Crystal record: RhNiCu2 (Pmm2)

RhNiCu2 was derived from IrNiCu2 (Pmm2; itself made from Ir by substitution) by replacing Ir by Rh.

r2SCAN: meta-GGA DFT (our DFT code), gave the structure
HSE06: hybrid DFT (our DFT code), at the r2SCAN geometry

Computing times, on virtual CPUs of a shared AMD EPYC server
Method | k-points | One run
r2SCAN (our DFT code) | 14×10×7 | 96 s on 2 CPUs
r2SCAN+rVV10 (VASP) | 14×10×7 | not given
HSE06 (our DFT code) | 11×8×6 | 2.7 min on 6 CPUs
One run is the wall time to compute the 4-atom cell from scratch, at fixed geometry with those k-points, plus any analysis of its bands, orbitals and charges, which differs between methods.

r2SCAN tends to overstate a metal's moments. The plasma energy is the unscreened one, from the bands' slopes on the Fermi surface, which was sampled on a fine grid of its own, and not on the k-mesh. It is not the plasmon's energy, which is shifted by transitions between bands. Among metals that have been measured, Drude fits to optical data mostly come within 10% of such values for simple and noble metals. They are up to about 40% lower for transition metals and their compounds, and lower still for strongly correlated ones. The mean over directions is a root mean square. HSE06 tends to make a metal's bands too wide and its moments too large, so a GGA is often nearer to measurement. Bulk RhNiCu2 was computed with parallel spins. At its relaxed geometry under PBEsol, one antiparallel start ends within 15 meV per magnetic atom, so the true order is left open. That test may not hold for r2SCAN, which finds much larger moments.

Property | r2SCAN | HSE06
Formation energy (eV/atom) | 0.054 | n/a
Spin moment per atom (μB) | 0.37 | 0.49
Volume per atom (Å³) | 11.96 | n/a
Drude plasma energy (mean over directions), in eV | 5.41 | n/a

It has no band gap in r2SCAN, and the states at the Fermi level are mainly Rh d and Ni d. It has none in HSE06 either. LDA in the program VASP disagrees on the spin moment per atom, giving 0.00 μB. All-electron PBEsol in the program FLEUR disagrees on the spin moment per atom, giving 0.15 μB.

At 0 K, PBEsol in our DFT code finds no imaginary vibration at the zone centre. In r2SCAN it is unstable against its elements.

The crystal is orthorhombic (Pmm2). Its primitive cell in fractional coordinates:
a, b, c = 2.603, 3.553, 5.175 Å; α, β, γ = 90°, 90°, 90°
Ni 0.5 0.5 0.2511
Cu 0 0 0.9973
Cu 0.5 0.5 0.7616
Rh 0 0 0.49